Monoclinic Cu2GaAlO4 from first principles

Cu2GaAlO4 was modelled from Li2GaAlO4 (Pc; itself made from LiGaO2 by substitution) by replacing Li by Cu.

Method
PBEsol: plane-wave DFT (VASP), gave the structure
SevenNet-0: machine-learned potential, relaxed for itself
r2SCAN: meta-GGA DFT (VASP), at the PBEsol geometry

Computing times, on virtual CPUs of a shared server
Method | k-points | One run
PBEsol (VASP) | 6×5×5 | 3.1 min on 4 CPUs
r2SCAN (VASP) | 6×5×5 | 6.3 min on 8 CPUs
SevenNet-0 | n/a | under 1 s on 1 CPU
One run is the wall time to compute the 16-atom cell from scratch, at fixed geometry with those k-points, plus any analysis of its bands, orbitals and charges, which differs between methods.

Structure
The crystal is monoclinic (Pc). Its primitive cell in POSCAR format:
Cu2GaAlO4
1.0
5.3692 0 -0.019
0 6.3871 0
-0.0201 0 5.2695
Cu O Al Ga
4 8 2 2
Direct
0.0448 0.9246 0.5524
0.5448 0.417 0.9537
0.0448 0.0754 0.0524
0.5448 0.583 0.4537
0.3352 0.6534 0.0445
0.3352 0.3466 0.5445
0.8191 0.8524 0.9412
0.8191 0.1476 0.4412
0.9081 0.622 0.4262
0.4092 0.8958 0.5852
0.4092 0.1042 0.0852
0.9081 0.378 0.9262
0.4909 0.1272 0.4119
0.4909 0.8728 0.9119
0.9942 0.368 0.5849
0.9942 0.632 0.0849

Properties
Property | PBEsol | SevenNet-0 | r2SCAN
Band gap (eV) | 0.34 | n/a | 0.55
Formation energy (eV/atom) | −1.592 | −1.550 | n/a
Volume per atom (Å³) | 11.29 | 11.90 | n/a
Bulk modulus (GPa) | n/a | 99 | n/a
Harmonic-mean electron mass (m_e) | 0.707 | n/a | 0.630

In PBEsol the gap is direct; the valence edge is mainly Cu d; the conduction edge is mainly Cu d.

Stability
At 0 K, SevenNet-0 finds no imaginary vibration in a supercell of 64 atoms.